Relaxed structures: Si3CGe2

In Si3CGe2, every Si atom was replaced by Sn or Pb. Each began in the structure of Si3CGe2, and the atoms and the lattice relaxed within its symmetry.

Si3CGe2 (Cm), relaxed in vdW-DF-cx (SIESTA):
{"group": "Cm", "cell": {"a": 16.007, "b": 3.658, "c": 7.411, "beta": 103.82}, "sites": [["C", "2a", 0.0776, 0, 0.7711], ["C", "2a", 0.4204, 0, 0.4808], ["Ge", "2a", 0.0718, 0, 0.2902], ["Ge", "2a", 0.25, 0.5, 0.6287], ["Ge", "2a", 0.2511, 0.5, 0.1232], ["Ge", "2a", 0.4229, 0, 0.9585], ["Si", "2a", 0.014, 0, 0.9643], ["Si", "2a", 0.1463, 0.5, 0.812], ["Si", "2a", 0.1636, 0.5, 0.3346], ["Si", "2a", 0.3421, 0, 0.6477], ["Si", "2a", 0.3507, 0, 0.2141], ["Si", "2a", 0.4895, 0.5, 0.5247]]}

Sn3CGe2 (Cm), relaxed in PBEsol (GPAW):
{"group": "Cm", "cell": {"a": 17.77, "b": 4.03, "c": 8.2, "beta": 103.54}, "sites": [["C", "2a", 0.0784, 0, 0.7738], ["C", "2a", 0.4203, 0, 0.4779], ["Ge", "2a", 0.0738, 0, 0.2919], ["Ge", "2a", 0.2494, 0.5, 0.6282], ["Ge", "2a", 0.2509, 0.5, 0.1178], ["Ge", "2a", 0.4214, 0, 0.9601], ["Sn", "2a", 0.0124, 0, 0.9717], ["Sn", "2a", 0.148, 0.5, 0.8134], ["Sn", "2a", 0.1659, 0.5, 0.3328], ["Sn", "2a", 0.3411, 0, 0.6521], ["Sn", "2a", 0.3482, 0, 0.2089], ["Sn", "2a", 0.4903, 0.5, 0.5214]]}

Sn3CGe2 (Cm), relaxed in vdW-DF-cx (SIESTA):
{"group": "Cm", "cell": {"a": 18.016, "b": 4.1, "c": 8.31, "beta": 103.49}, "sites": [["C", "2a", 0.0788, 0, 0.7755], ["C", "2a", 0.4202, 0, 0.4775], ["Ge", "2a", 0.074, 0, 0.2926], ["Ge", "2a", 0.2493, 0.5, 0.6275], ["Ge", "2a", 0.2512, 0.5, 0.1183], ["Ge", "2a", 0.4212, 0, 0.9588], ["Sn", "2a", 0.0119, 0, 0.9725], ["Sn", "2a", 0.1489, 0.5, 0.8149], ["Sn", "2a", 0.1655, 0.5, 0.3322], ["Sn", "2a", 0.3405, 0, 0.6514], ["Sn", "2a", 0.3479, 0, 0.2071], ["Sn", "2a", 0.4906, 0.5, 0.5217]]}

Pb3CGe2 (Cm), relaxed in PBEsol (GPAW):
{"group": "Cm", "cell": {"a": 18.516, "b": 4.169, "c": 8.539, "beta": 103.98}, "sites": [["C", "2a", 0.0783, 0, 0.7765], ["C", "2a", 0.4201, 0, 0.4797], ["Ge", "2a", 0.0744, 0, 0.2921], ["Ge", "2a", 0.2486, 0.5, 0.6268], ["Ge", "2a", 0.2512, 0.5, 0.1141], ["Ge", "2a", 0.4206, 0, 0.9647], ["Pb", "2a", 0.0118, 0, 0.9709], ["Pb", "2a", 0.1479, 0.5, 0.8121], ["Pb", "2a", 0.1671, 0.5, 0.3275], ["Pb", "2a", 0.3416, 0, 0.6535], ["Pb", "2a", 0.3476, 0, 0.2115], ["Pb", "2a", 0.4908, 0.5, 0.5206]]}

Pb3CGe2 (Cm), relaxed in vdW-DF-cx (SIESTA):
{"group": "Cm", "cell": {"a": 18.838, "b": 4.239, "c": 8.67, "beta": 103.87}, "sites": [["C", "2a", 0.0786, 0, 0.7772], ["C", "2a", 0.4204, 0, 0.4805], ["Ge", "2a", 0.0747, 0, 0.293], ["Ge", "2a", 0.2483, 0.5, 0.6256], ["Ge", "2a", 0.2515, 0.5, 0.1122], ["Ge", "2a", 0.4202, 0, 0.9649], ["Pb", "2a", 0.0115, 0, 0.9718], ["Pb", "2a", 0.148, 0.5, 0.8117], ["Pb", "2a", 0.1673, 0.5, 0.3258], ["Pb", "2a", 0.3414, 0, 0.654], ["Pb", "2a", 0.3474, 0, 0.2121], ["Pb", "2a", 0.4909, 0.5, 0.5211]]}
